Computed properties of MgLaGa2 (P4/mmm)

This crystal was derived from MgLaSn2 (P4/mmm) by replacing Sn by Ga.

We optimised the atoms and lattice with plane-wave r2SCAN in our DFT code, keeping the symmetry. For comparison we relaxed it with the hybrid HSE06 (our DFT code), PBEsol (our DFT code) and the machine-learned potential MACE-MPA-0.

Computing times, on virtual CPUs of a shared AMD EPYC server
Method | k-points | One run
r2SCAN (our DFT code) | 9×9×9 | 26 s on 1 CPU
r2SCAN (VASP) | 9×9×9 | not given
PBEsol (our DFT code) | 9×9×9 | 22 s on 1 CPU
SCAN (VASP) | 9×9×9 | not given
HSE06 (our DFT code) | 7×7×7 | 50 s on 2 CPUs
MACE-MPA-0 | n/a | under 1 s on 1 CPU
One run is the wall time to compute the 4-atom cell from scratch, at fixed geometry with those k-points, plus any analysis of its bands, orbitals and charges, which differs between methods.

A machine-learned potential finds that this structure, once disturbed, distorts and gains at least 65 meV per atom. The Fermi velocity is from interpolated bands, which at times puts it 10 to 20% too low. HSE06 tends to make a metal's bands too wide and its moments too large, so a GGA is often nearer to measurement. The density of states is a broadened average over interpolated bands, and can be 20% or more from the value at the Fermi level itself.

Property | r2SCAN | HSE06 | PBEsol | MACE-MPA-0
Formation energy (eV/atom) | −0.406 | −0.446 | −0.401 | −0.406
Volume per atom (Å³) | 23.28 | 23.30 | 22.52 | 23.77
Bulk modulus (GPa) | n/a | 55 | 57 | 50
Density of states at E_F (states/eV per atom) | 0.39 | 0.31 | 0.46 | n/a
Shear modulus (GPa) | n/a | 41 | 38 | 31
Debye temperature from elasticity (K) | n/a | 318 | 305 | 278
Highest phonon at Γ (cm⁻¹) | 219 | 221 | 223 | 193
Mean Fermi velocity (10⁵ m/s) | 6.4 | 7.6 | 5.5 | n/a

It has no band gap in r2SCAN, and the states at the Fermi level are mainly Ga p and La d. It has none in HSE06 either.

At 0 K, r2SCAN finds no imaginary vibration at the zone centre, though r2SCAN in the program VASP finds it unstable, with imaginary vibration at the zone centre (down to 46i cm⁻¹).

data_MgLaGa2
_symmetry_space_group_name_H-M 'P4/mmm'
_symmetry_Int_Tables_number 123
_cell_length_a 4.619
_cell_length_b 4.619
_cell_length_c 4.364
_cell_angle_alpha 90
_cell_angle_beta 90
_cell_angle_gamma 90
loop_
_atom_site_label
_atom_site_fract_x
_atom_site_fract_y
_atom_site_fract_z
Mg1 0.5 0.5 0
Ga1 0 0.5 0.5
La1 0 0 0